Relaxed structures: In2NCl

In In2NCl, every In atom was replaced by Al, Ga or Tl. Each began in the structure of In2NCl, and the atoms and the lattice relaxed within its symmetry.

Tl2NCl (Pmn21), held on the lattice of In2NCl, relaxed in rev-vdW-DF2 (VASP):
{"group": "Pmn2_1", "cell": {"a": 3.336, "b": 10.401, "c": 5.026}, "sites": [["Cl", "2a", 0, 0.3126, 0.2904], ["N", "2a", 0, 0.1127, 0.8332], ["Tl", "2a", 0, 0.6452, 0.272], ["Tl", "2a", 0, 0.9325, 0.6044]]}
